Relaxed structures: BiSb5S2Te7

In BiSb5S2Te7, one Sb atom in 10 (site 2 of 5) was replaced by Ge or Sn. All runs used one cell of 30 atoms, in which the atoms and the lattice relaxed.

BiSb5S2Te7 (P1), relaxed in rVV10 (our DFT code):
30
Lattice="0.0104 8.6244 0.0166 2.3976 -0.0165 -10.1321 -11.2096 -2.1698 -0.1024" pbc="T T T"
S -5.03 -0.016 -10.158
Te 2.382 -0.014 -10.117
S -5.025 4.296 -10.15
Te 2.387 4.298 -10.109
Sb -6.224 2.123 -8.457
Sb -6.219 6.435 -8.448
Bi -2.697 -0.027 -8.264
Bi -2.692 4.285 -8.256
Sb 1.14 2.141 -8.047
Sb 1.146 6.453 -8.039
Te -7.442 -0.027 -6.663
Te -7.436 4.285 -6.655
Te -0.169 -0.016 -6.372
Te -3.889 2.132 -6.443
Te -0.164 4.296 -6.364
Te -3.883 6.444 -6.434
Te -8.735 2.154 -3.854
Te -8.73 6.466 -3.846
Te -5.089 -0.007 -3.622
Te -5.084 4.305 -3.614
S -1.072 2.167 -3.384
S -1.067 6.479 -3.375
Sb -10.058 -0.006 -2.166
Sb -10.053 4.307 -2.158
Sb -2.373 -0.037 -2.081
Sb -2.368 4.276 -2.073
Sb -6.356 2.145 -1.899
Sb -6.35 6.457 -1.89
Te -3.639 2.154 -0.188
Te -3.634 6.466 -0.18

BiSb5S2Te7 (P1), relaxed in r2SCAN+D3(BJ) (our DFT code):
30
Lattice="0.0317 8.4369 0.03 2.3334 -0.0257 -10.2268 -10.9619 -2.1507 -0.1177" pbc="T T T"
S -4.929 -0.016 -10.241
S -4.914 4.203 -10.226
Sb -6.076 2.016 -8.601
Sb -6.061 6.234 -8.586
Bi -2.644 -0.068 -8.369
Bi -2.628 4.151 -8.354
Sb 1.127 2.106 -8.193
Sb 1.143 6.325 -8.178
Te -7.295 -0.049 -6.841
Te -7.279 4.17 -6.826
Te -3.841 2.063 -6.586
Te -3.825 6.281 -6.571
Te -0.157 -0.007 -6.54
Te -0.141 4.211 -6.525
Te -8.542 2.103 -3.825
Te -8.526 6.321 -3.81
Te -4.993 -0.035 -3.571
Te -4.978 4.183 -3.556
S -1.027 2.156 -3.307
S -1.011 6.375 -3.292
Sb -9.803 -0.005 -2.156
Sb -9.788 4.213 -2.141
Sb -2.306 -0.14 -2.014
Sb -2.29 4.079 -1.999
Sb -6.205 2.055 -1.884
Sb -6.189 6.274 -1.869
Te -3.581 2.096 -0.176
Te -3.565 6.314 -0.161
Te -0.015 0.02 -0.002
Te 0.001 4.238 0.013

BiSb5S2Te7 (P1), relaxed in rev-vdW-DF2 (CP2K):
30
Lattice="0.0087 8.6121 0.0164 2.403 -0.0168 -10.0738 -11.1803 -2.1646 -0.089" pbc="T T T"
S -5.032 -0.02 -10.112
Te 2.395 -0.016 -10.061
S -5.028 4.286 -10.104
Te 2.399 4.29 -10.053
Sb -6.191 2.123 -8.396
Sb -6.186 6.429 -8.387
Bi -2.668 -0.025 -8.207
Bi -2.664 4.281 -8.199
Sb 1.143 2.137 -8.032
Sb 1.147 6.443 -8.024
Te -7.415 -0.029 -6.602
Te -7.411 4.277 -6.594
Te -3.855 2.128 -6.38
Te -3.851 6.434 -6.372
Te -0.161 -0.017 -6.326
Te -0.157 4.289 -6.318
Te -8.724 2.152 -3.831
Te -8.72 6.458 -3.823
Te -5.081 -0.003 -3.606
Te -5.076 4.303 -3.598
S -1.058 2.159 -3.381
S -1.054 6.465 -3.373
Sb -10.002 -0.006 -2.104
Sb -9.998 4.3 -2.096
Sb -2.363 -0.022 -2.048
Sb -2.359 4.284 -2.04
Sb -6.352 2.147 -1.884
Sb -6.348 6.453 -1.876
Te -3.642 2.149 -0.185
Te -3.638 6.455 -0.177

Ge substituting for Sb (site 2 of 5) in BiSb5S2Te7 (P1), 1 in 10, relaxed in rVV10 (our DFT code):
30
Lattice="0.0175 8.5811 0.0073 2.3914 -0.0037 -10.1104 -11.1801 -2.1678 -0.0992" pbc="T T T"
Te -8.723 6.41 -10.153
Te 2.377 4.284 -10.086
Sb -6.202 2.145 -8.502
Bi -2.725 -0.037 -8.249
Bi -2.697 4.287 -8.219
Ge -6.292 6.422 -8.16
Sb 1.147 2.131 -7.998
Sb 1.158 6.461 -8.024
Te -7.437 -0.055 -6.615
Te -7.428 4.31 -6.625
Te -0.221 -0.01 -6.355
Te -3.886 2.132 -6.425
Te -3.939 6.431 -6.421
Te -0.18 4.302 -6.347
Te -8.714 6.419 -3.91
Te -8.687 2.128 -3.848
Te -5.01 -0.017 -3.666
Te -5.016 4.276 -3.689
S -1.055 2.15 -3.402
S -1.035 6.447 -3.378
Sb -10.008 -0.004 -2.174
Sb -9.993 4.271 -2.155
Sb -2.372 4.239 -2.11
Sb -6.236 6.438 -2.077
Sb -2.309 -0.053 -2.022
Sb -6.373 2.115 -1.745
Te -3.629 2.147 -0.178
Te -3.634 6.422 -0.206
S -7.417 0.184 -0.114
S -7.417 4.062 -0.07

Ge substituting for Sb (site 2 of 5) in BiSb5S2Te7 (P1), 1 in 10, relaxed in r2SCAN+D3(BJ) (our DFT code):
30
Lattice="0.0212 8.441 -0.0056 2.2781 0.0129 -10.2174 -10.8663 -2.1376 -0.1478" pbc="T T T"
Te -8.517 6.319 -10.363
S -4.912 3.961 -10.27
Sb -6.029 2.133 -8.736
Bi -2.675 -0.012 -8.379
Bi -2.651 4.238 -8.302
Sb 1.116 2.105 -8.175
Ge -6.168 6.329 -8.232
Sb 1.125 6.374 -8.232
Te -7.296 -0.03 -6.79
Te -7.286 4.242 -6.818
Te -0.228 0.004 -6.555
Te -3.87 2.113 -6.614
Te -3.896 6.357 -6.569
Te -0.156 4.25 -6.544
Te -8.513 6.293 -3.968
Te -8.438 2.085 -3.855
Te -4.874 4.199 -3.688
Te -4.913 -0.019 -3.642
S -1.034 2.149 -3.35
S -1.018 6.299 -3.326
Sb -9.718 -0.007 -2.243
Sb -9.701 4.183 -2.221
Sb -6.068 6.315 -2.163
Sb -2.27 4.189 -2.098
Sb -2.273 -0.051 -1.917
Sb -6.176 2.065 -1.739
Te -3.551 2.108 -0.169
Te -3.573 6.319 -0.23
S -7.202 0.232 -0.133
Te -0.005 4.213 -0.025

Ge substituting for Sb (site 2 of 5) in BiSb5S2Te7 (P1), 1 in 10, relaxed in rev-vdW-DF2 (CP2K):
30
Lattice="0.0089 8.5369 0.0208 2.4453 -0.0221 -10.0049 -11.1901 -2.1456 -0.0449" pbc="T T T"
Te 2.44 4.24 -9.983
Te -8.68 6.371 -9.994
Sb -6.17 2.124 -8.317
Bi -2.695 -0.041 -8.137
Bi -2.668 4.259 -8.115
Ge -6.209 6.375 -8.064
Sb 1.194 6.401 -7.959
Sb 1.194 2.094 -7.94
Te -7.391 -0.081 -6.48
Te -7.386 4.276 -6.491
Te -0.161 -0.035 -6.265
Te -3.82 2.105 -6.29
Te -0.134 4.252 -6.255
Te -3.883 6.376 -6.275
Te -8.716 2.132 -3.786
Te -8.728 6.398 -3.824
Te -5.042 -0.011 -3.612
Te -5.055 4.271 -3.618
S -1.04 2.126 -3.386
S -1.033 6.416 -3.359
Sb -9.983 -0.002 -2.067
Sb -2.293 -0.016 -1.98
Sb -9.974 4.252 -2.037
Sb -2.385 4.256 -2.041
Sb -6.301 6.419 -1.949
Sb -6.373 2.111 -1.756
Te -3.647 2.135 -0.156
Te -3.645 6.392 -0.175
S -7.442 0.12 -0.08
S -7.453 4.113 -0.029

Sn substituting for Sb (site 2 of 5) in BiSb5S2Te7 (P1), 1 in 10, relaxed in rVV10 (our DFT code):
30
Lattice="0.0131 8.6075 0.0141 2.4377 -0.0127 -10.0778 -11.2577 -2.1689 -0.068" pbc="T T T"
Te 2.435 4.307 -10.039
Sn -6.155 6.421 -8.476
Bi -2.694 -0.037 -8.179
Sb -6.324 2.128 -8.18
Bi -2.687 4.276 -8.221
Sb 1.169 2.158 -7.981
Sb 1.166 6.44 -7.965
Te -7.506 -0.018 -6.524
Te -7.494 4.28 -6.522
Te -3.824 6.428 -6.361
Te -0.158 0.006 -6.319
Te -3.854 2.132 -6.348
Te -0.181 4.291 -6.323
Te -8.791 2.152 -3.843
Te -8.754 6.457 -3.787
Te -5.096 -0.016 -3.668
Te -5.073 4.277 -3.638
S -1.051 2.144 -3.36
S -1.03 6.505 -3.372
Sb -10.073 -0.006 -2.097
Sb -2.316 -0.05 -2.099
Sb -10.074 4.31 -2.108
Sb -6.338 2.116 -1.994
Sb -2.413 4.227 -2.032
Sb -6.375 6.457 -1.804
Te -3.659 2.146 -0.201
Te -3.646 6.453 -0.172
S -7.452 -0.139 -0.087
S -7.447 4.428 -0.057
Te -0.031 0.005 -0.001

Sn substituting for Sb (site 2 of 5) in BiSb5S2Te7 (P1), 1 in 10, relaxed in r2SCAN+D3(BJ) (our DFT code):
30
Lattice="0.0192 8.4728 0.008 2.3158 -0.0033 -10.1927 -10.9313 -2.1433 -0.1241" pbc="T T T"
S -4.903 -0.218 -10.251
Te -8.608 2.1 -10.296
S -4.91 4.428 -10.265
Sn -6.022 6.333 -8.71
Sb -6.168 2.093 -8.352
Bi -2.643 4.226 -8.363
Bi -2.653 -0.031 -8.274
Sb 1.106 2.141 -8.186
Sb 1.119 6.343 -8.154
Te -7.324 -0.014 -6.773
Te -7.301 4.22 -6.769
Te -3.861 6.331 -6.586
Te -0.15 0.01 -6.505
Te -3.812 2.116 -6.517
Te -0.184 4.236 -6.521
Te -8.565 2.095 -3.901
Te -8.472 6.345 -3.794
Te -4.96 -0.021 -3.644
Te -4.943 4.205 -3.593
S -1.028 2.06 -3.289
S -1.01 6.453 -3.33
Sb -9.771 4.241 -2.188
Sb -9.772 -0.026 -2.149
Sb -2.234 -0.042 -2.072
Sb -6.157 2.077 -2.085
Sb -2.379 4.152 -1.936
Sb -6.197 6.351 -1.748
Te -3.596 2.109 -0.202
Te -3.547 6.345 -0.161
Te -0.013 -0.002 -0.021

Sn substituting for Sb (site 2 of 5) in BiSb5S2Te7 (P1), 1 in 10, relaxed in rev-vdW-DF2 (CP2K):
30
Lattice="0.0063 8.5707 0.0109 2.4543 -0.011 -9.9966 -11.2434 -2.1507 -0.0451" pbc="T T T"
Te 2.448 4.282 -9.974
Sn -6.161 6.402 -8.304
Sb -6.257 2.126 -8.177
Bi -2.662 4.269 -8.15
Bi -2.669 -0.022 -8.119
Sb 1.179 2.14 -7.932
Sb 1.173 6.411 -7.927
Te -7.475 -0.005 -6.445
Te -7.47 4.254 -6.445
Te -3.831 2.128 -6.277
Te -0.162 4.271 -6.253
Te -3.795 6.408 -6.274
Te -0.147 -0.002 -6.248
Te -8.782 2.148 -3.794
Te -8.766 6.43 -3.775
Te -5.11 -0.003 -3.633
Te -5.09 4.273 -3.613
S -1.034 2.135 -3.362
S -1.021 6.458 -3.365
Sb -2.316 -0.023 -2.052
Sb -10.027 0 -2.027
Sb -2.393 4.25 -2.02
Sb -10.029 4.289 -2.031
Sb -6.377 2.124 -1.878
Sb -6.358 6.437 -1.866
Te -3.661 2.139 -0.196
Te -3.659 6.427 -0.18
S -7.468 -0.03 -0.068
Te -0.022 0.003 -0.001
S -7.467 4.304 -0.044
